Relaxed structures: LaHfAu2Ga2

Films of LaHfAu2Ga2 with (11-20) faces were cut to different thicknesses. Each has the bulk's composition, and bare surfaces. The in-plane lattice was held at the bulk's, and all atoms relaxed.

LaHfAu2Ga2 (P-6m2), relaxed in PBEsol:
{"group": "P-6m2", "cell": {"a": 4.439, "c": 7.138}, "sites": [["Au", "2h", "1/3", "2/3", 0.2903], ["Ga", "2i", "2/3", "1/3", 0.301], ["Hf", "1b", 0, 0, 0.5], ["La", "1a", 0, 0, 0]]}

The (11-20) surface of LaHfAu2Ga2 (P-6m2), 4.4 Å film, relaxed in r2SCAN:
12
Lattice="7.282 0 0 0 7.7178 0 0 0 15.218" pbc="T T F"
Ga 2.248 6.336 6.253
Ga 5.034 6.336 6.253
Au 2.127 1.394 6.44
Au 5.155 1.394 6.44
La 0 3.836 6.802
Hf 3.641 3.858 6.883
Hf 3.641 7.717 8.335
La 0 7.695 8.416
Au 2.127 5.253 8.778
Au 5.155 5.253 8.778
Ga 2.248 2.477 8.965
Ga 5.034 2.477 8.965

The (11-20) surface of LaHfAu2Ga2 (P-6m2), 4.4 Å film, relaxed in PBEsol:
12
Lattice="7.1373 0 0 0 7.689 0 0 0 15.218" pbc="T T F"
Ga 2.173 6.324 6.247
Ga 4.964 6.324 6.247
Au 2.077 1.38 6.465
Au 5.06 1.38 6.465
La 0 3.81 6.823
Hf 3.569 3.848 6.869
Hf 3.569 0.004 8.349
La 0 7.654 8.395
Au 2.077 5.225 8.753
Au 5.06 5.225 8.753
Ga 2.173 2.48 8.971
Ga 4.964 2.48 8.971

The (11-20) surface of LaHfAu2Ga2 (P-6m2), 6.7 Å film, relaxed in r2SCAN:
18
Lattice="7.282 0 0 0 7.7178 0 0 0 17.4359" pbc="T T F"
Ga 2.317 6.329 6.289
Ga 4.965 6.329 6.289
La 0 3.972 6.477
Au 2.166 1.225 6.618
Au 5.116 1.225 6.618
Hf 3.641 3.781 6.797
Ga 1.783 2.725 8.718
Ga 5.499 2.725 8.718
Au 2.082 5.304 8.718
Au 5.2 5.304 8.718
La 0 7.691 8.718
Hf 3.641 7.704 8.718
Hf 3.641 3.781 10.639
Au 2.166 1.225 10.818
Au 5.116 1.225 10.818
La 0 3.972 10.959
Ga 2.317 6.329 11.147
Ga 4.965 6.329 11.147

The (11-20) surface of LaHfAu2Ga2 (P-6m2), 6.7 Å film, relaxed in PBEsol:
18
Lattice="7.1373 0 0 0 7.689 0 0 0 17.4359" pbc="T T F"
Ga 2.243 6.307 6.295
Ga 4.895 6.307 6.295
La 0 3.956 6.497
Au 2.099 1.224 6.601
Au 5.039 1.224 6.601
Hf 3.569 3.727 6.791
Hf 3.569 0.062 8.718
Ga 1.718 2.708 8.718
Ga 5.419 2.708 8.718
Au 2.08 5.287 8.718
Au 5.057 5.287 8.718
La 0 7.664 8.718
Hf 3.569 3.727 10.645
Au 2.099 1.224 10.835
Au 5.039 1.224 10.835
La 0 3.956 10.939
Ga 2.243 6.307 11.141
Ga 4.895 6.307 11.141

The (11-20) surface of LaHfAu2Ga2 (P-6m2), 8.9 Å film, relaxed in r2SCAN:
24
Lattice="7.282 0 0 0 7.7178 0 0 0 19.6539" pbc="T T F"
Ga 2.29 6.329 6.297
Ga 4.992 6.329 6.297
Au 2.13 1.312 6.464
Au 5.152 1.312 6.464
La 0 3.881 6.492
Hf 3.641 3.857 6.623
Hf 3.641 7.704 8.494
La 0 7.684 8.577
Au 2.108 5.176 8.745
Au 5.174 5.176 8.745
Ga 2.235 2.632 8.766
Ga 5.047 2.632 8.766
Au 2.108 1.317 10.909
Au 5.174 1.317 10.909
Ga 2.235 6.491 10.888
Ga 5.047 6.491 10.888
La 0 3.825 11.077
Hf 3.641 3.845 11.16
Hf 3.641 7.716 13.031
La 0 0.022 13.162
Au 2.13 5.171 13.19
Au 5.152 5.171 13.19
Ga 2.29 2.47 13.357
Ga 4.992 2.47 13.357

The (11-20) surface of LaHfAu2Ga2 (P-6m2), 8.9 Å film, relaxed in PBEsol:
24
Lattice="7.1373 0 0 0 7.689 0 0 0 19.6539" pbc="T T F"
Ga 2.228 6.309 6.308
Ga 4.909 6.309 6.308
Au 2.092 1.272 6.501
Au 5.046 1.272 6.501
La 0 3.838 6.558
Hf 3.569 3.826 6.639
La 0 0.005 8.606
Hf 3.569 0.015 8.574
Au 2.073 5.171 8.735
Au 5.064 5.171 8.735
Ga 2.13 2.629 8.765
Ga 5.008 2.629 8.765
Au 2.073 1.327 10.919
Au 5.064 1.327 10.919
Ga 2.13 6.474 10.889
Ga 5.008 6.474 10.889
La 0 3.849 11.048
Hf 3.569 3.859 11.079
Hf 3.569 7.671 13.015
La 0 7.683 13.096
Au 2.092 5.116 13.153
Au 5.046 5.116 13.153
Ga 2.228 2.464 13.346
Ga 4.909 2.464 13.346
